Relaxed structures: MgSnF6

In MgSnF6, every Mg atom was replaced by Ca, Zn or Cd. Each began in the structure of MgSnF6, and the atoms and the lattice relaxed within its symmetry.

MgSnF6 (P312), relaxed in PBEsol (our DFT code):
{"group": "P312", "cell": {"a": 4.983, "c": 4.724}, "sites": [["F", "6l", 0.0241, 0.3346, 0.2522], ["Mg", "1a", 0, 0, 0], ["Sn", "1d", "1/3", "2/3", 0.5]]}

MgSnF6 (P312), relaxed in PBEsol+D3(BJ) (GPAW):
{"group": "P312", "cell": {"a": 4.913, "c": 4.702}, "sites": [["F", "6l", 0.0169, 0.3342, 0.2521], ["Mg", "1a", 0, 0, 0], ["Sn", "1d", "1/3", "2/3", 0.5]]}

MgSnF6 (P312), relaxed in vdW-DF2 (VASP):
{"group": "P312", "cell": {"a": 5.033, "c": 4.805}, "sites": [["F", "6l", 0.0184, 0.3314, 0.25], ["Mg", "1a", 0, 0, 0], ["Sn", "1d", "1/3", "2/3", 0.5]]}

MgSnF6 (P312), relaxed in r2SCAN+D3(BJ) (our DFT code):
{"group": "P312", "cell": {"a": 4.912, "c": 4.698}, "sites": [["F", "6l", 0.0191, 0.3337, 0.2519], ["Mg", "1a", 0, 0, 0], ["Sn", "1d", "1/3", "2/3", 0.5]]}

MgSnF6 (P312), relaxed in LDA (CP2K):
{"group": "P312", "cell": {"a": 4.834, "c": 4.684}, "sites": [["F", "6l", 0.012, 0.3348, 0.2531], ["Mg", "1a", 0, 0, 0], ["Sn", "1d", "1/3", "2/3", 0.5]]}

CaSnF6 (P312), relaxed in r2SCAN (our DFT code):
{"group": "P312", "cell": {"a": 5.253, "c": 5.105}, "sites": [["Ca", "1a", 0, 0, 0], ["F", "6l", 0.0372, 0.3576, 0.2713], ["Sn", "1d", "1/3", "2/3", 0.5]]}

CaSnF6 (P312), relaxed in PBEsol (our DFT code):
{"group": "P312", "cell": {"a": 5.302, "c": 5.077}, "sites": [["Ca", "1a", 0, 0, 0], ["F", "6l", 0.0406, 0.357, 0.2695], ["Sn", "1d", "1/3", "2/3", 0.5]]}

CaSnF6 (P312), relaxed in PBEsol+D3(BJ) (GPAW):
{"group": "P312", "cell": {"a": 5.185, "c": 5.087}, "sites": [["Ca", "1a", 0, 0, 0], ["F", "6l", 0.0299, 0.3563, 0.2703], ["Sn", "1d", "1/3", "2/3", 0.5]]}

CaSnF6 (P312), relaxed in vdW-DF2 (VASP):
{"group": "P312", "cell": {"a": 5.32, "c": 5.218}, "sites": [["Ca", "1a", 0, 0, 0], ["F", "6l", 0.0302, 0.3554, 0.2694], ["Sn", "1d", "1/3", "2/3", 0.5]]}

CaSnF6 (P312), relaxed in r2SCAN+D3(BJ) (our DFT code):
{"group": "P312", "cell": {"a": 5.2, "c": 5.109}, "sites": [["Ca", "1a", 0, 0, 0], ["F", "6l", 0.0324, 0.3569, 0.2714], ["Sn", "1d", "1/3", "2/3", 0.5]]}

ZnSnF6 (P312), relaxed in PBEsol (our DFT code):
{"group": "P312", "cell": {"a": 5.004, "c": 4.74}, "sites": [["F", "6l", 0.0209, 0.3371, 0.2538], ["Sn", "1d", "1/3", "2/3", 0.5], ["Zn", "1a", 0, 0, 0]]}

ZnSnF6 (P312), relaxed in PBEsol+D3(BJ) (GPAW):
{"group": "P312", "cell": {"a": 4.936, "c": 4.724}, "sites": [["F", "6l", 0.0139, 0.3369, 0.254], ["Sn", "1d", "1/3", "2/3", 0.5], ["Zn", "1a", 0, 0, 0]]}

ZnSnF6 (P312), relaxed in vdW-DF2 (VASP):
{"group": "P312", "cell": {"a": 5.082, "c": 4.87}, "sites": [["F", "6l", 0.0152, 0.3372, 0.2543], ["Sn", "1d", "1/3", "2/3", 0.5], ["Zn", "1a", 0, 0, 0]]}

ZnSnF6 (P312), relaxed in r2SCAN+D3(BJ) (our DFT code):
{"group": "P312", "cell": {"a": 4.939, "c": 4.734}, "sites": [["F", "6l", 0.0169, 0.337, 0.2543], ["Sn", "1d", "1/3", "2/3", 0.5], ["Zn", "1a", 0, 0, 0]]}

ZnSnF6 (P312), relaxed in LDA (CP2K):
{"group": "P312", "cell": {"a": 4.85, "c": 4.682}, "sites": [["F", "6l", 0.0079, 0.3361, 0.254], ["Sn", "1d", "1/3", "2/3", 0.5], ["Zn", "1a", 0, 0, 0]]}

CdSnF6 (P312), relaxed in r2SCAN (our DFT code):
{"group": "P312", "cell": {"a": 5.179, "c": 5.037}, "sites": [["Cd", "1a", 0, 0, 0], ["F", "6l", 0.0286, 0.3551, 0.2691], ["Sn", "1d", "1/3", "2/3", 0.5]]}

CdSnF6 (P312), relaxed in PBEsol (our DFT code):
{"group": "P312", "cell": {"a": 5.227, "c": 5.008}, "sites": [["Cd", "1a", 0, 0, 0], ["F", "6l", 0.0307, 0.3548, 0.2676], ["Sn", "1d", "1/3", "2/3", 0.5]]}

CdSnF6 (P312), relaxed in PBEsol+D3(BJ) (GPAW):
{"group": "P312", "cell": {"a": 5.117, "c": 5.012}, "sites": [["Cd", "1a", 0, 0, 0], ["F", "6l", 0.0208, 0.3539, 0.2682], ["Sn", "1d", "1/3", "2/3", 0.5]]}

CdSnF6 (P312), relaxed in vdW-DF2 (VASP):
{"group": "P312", "cell": {"a": 5.274, "c": 5.178}, "sites": [["Cd", "1a", 0, 0, 0], ["F", "6l", 0.022, 0.355, 0.269], ["Sn", "1d", "1/3", "2/3", 0.5]]}

CdSnF6 (P312), relaxed in r2SCAN+D3(BJ) (our DFT code):
{"group": "P312", "cell": {"a": 5.131, "c": 5.042}, "sites": [["Cd", "1a", 0, 0, 0], ["F", "6l", 0.0243, 0.3546, 0.2693], ["Sn", "1d", "1/3", "2/3", 0.5]]}

CdSnF6 (P312), relaxed in LDA (CP2K):
{"group": "P312", "cell": {"a": 5.009, "c": 5.036}, "sites": [["Cd", "1a", 0, 0, 0], ["F", "6l", 0.0136, 0.3542, 0.2709], ["Sn", "1d", "1/3", "2/3", 0.5]]}

CdSnF6 (P312), held on the lattice of MgSnF6, relaxed in r2SCAN (our DFT code):
{"group": "P312", "cell": {"a": 4.943, "c": 4.709}, "sites": [["Cd", "1a", 0, 0, 0], ["F", "6l", 0.3605, 0.0022, 0.2618], ["Sn", "1d", "1/3", "2/3", 0.5]]}

CdSnF6 (P312), held on the lattice of MgSnF6, relaxed in PBEsol (our DFT code):
{"group": "P312", "cell": {"a": 4.983, "c": 4.724}, "sites": [["Cd", "1a", 0, 0, 0], ["F", "6l", 0.3577, 0.0005, 0.2616], ["Sn", "1d", "1/3", "2/3", 0.5]]}

CdSnF6 (P312), held on the lattice of MgSnF6, relaxed in PBEsol+D3(BJ) (GPAW):
{"group": "P312", "cell": {"a": 4.913, "c": 4.702}, "sites": [["Cd", "1a", 0, 0, 0], ["F", "6l", 0.3636, 0.0061, 0.2609], ["Sn", "1d", "1/3", "2/3", 0.5]]}

CdSnF6 (P312), held on the lattice of MgSnF6, relaxed in vdW-DF2 (VASP):
{"group": "P312", "cell": {"a": 5.032, "c": 4.805}, "sites": [["Cd", "1a", 0, 0, 0], ["F", "6l", 0.366, 0.0075, 0.2607], ["Sn", "1d", "1/3", "2/3", 0.5]]}

CdSnF6 (P312), held on the lattice of MgSnF6, relaxed in r2SCAN+D3(BJ) (our DFT code):
{"group": "P312", "cell": {"a": 4.912, "c": 4.698}, "sites": [["Cd", "1a", 0, 0, 0], ["F", "6l", 0.3631, 0.0048, 0.2614], ["Sn", "1d", "1/3", "2/3", 0.5]]}

CdSnF6 (P312), held on the lattice of MgSnF6, relaxed in LDA (CP2K):
{"group": "P312", "cell": {"a": 4.834, "c": 4.684}, "sites": [["Cd", "1a", 0, 0, 0], ["F", "6l", 0.3706, 0.0105, 0.2617], ["Sn", "1d", "1/3", "2/3", 0.5]]}
